Relaxed structures: MnFe2Co

Biaxial strain was applied to MnFe2Co in the (001) plane. Positive strain is tensile. Indices refer to the conventional cell of the ordered crystal (P2/m). The atoms and the rest of the lattice relaxed, so that the only stress is the imposed one.

MnFe2Co (P2/m), -2% biaxial strain in the (001) plane, spin-polarized, relaxed in PBE:
{"group": "P2/m", "cell": {"a": 2.41, "b": 3.921, "c": 4.783, "beta": 100.56}, "sites": [["Co", "1e", 0.5, 0.5, 0], ["Fe", "2m", 0.2543, 0, 0.2513], ["Mn", "1f", 0, 0.5, 0.5]]}

MnFe2Co (P2/m), -1% biaxial strain in the (001) plane, spin-polarized, relaxed in PBE:
{"group": "P2/m", "cell": {"a": 2.435, "b": 3.961, "c": 4.742, "beta": 100.41}, "sites": [["Co", "1e", 0.5, 0.5, 0], ["Fe", "2m", 0.2551, 0, 0.2512], ["Mn", "1f", 0, 0.5, 0.5]]}

MnFe2Co (P2/m), +1% biaxial strain in the (001) plane, spin-polarized, relaxed in PBE:
{"group": "P2/m", "cell": {"a": 2.484, "b": 4.041, "c": 4.662, "beta": 99.98}, "sites": [["Co", "1e", 0.5, 0.5, 0], ["Fe", "2m", 0.2559, 0, 0.2511], ["Mn", "1f", 0, 0.5, 0.5]]}

MnFe2Co (P2/m), +2% biaxial strain in the (001) plane, spin-polarized, relaxed in PBE:
{"group": "P2/m", "cell": {"a": 2.509, "b": 4.081, "c": 4.625, "beta": 99.79}, "sites": [["Co", "1e", 0.5, 0.5, 0], ["Fe", "2m", 0.2566, 0, 0.251], ["Mn", "1f", 0, 0.5, 0.5]]}

MnFe2Co (P2/m), +2% biaxial strain in the (001) plane, other dimensions held, spin-polarized, relaxed in PBE:
{"group": "P2/m", "cell": {"a": 2.509, "b": 4.081, "c": 4.705, "beta": 100.41}, "sites": [["Co", "1e", 0.5, 0.5, 0], ["Fe", "2m", 0.2585, 0, 0.2509], ["Mn", "1f", 0, 0.5, 0.5]]}
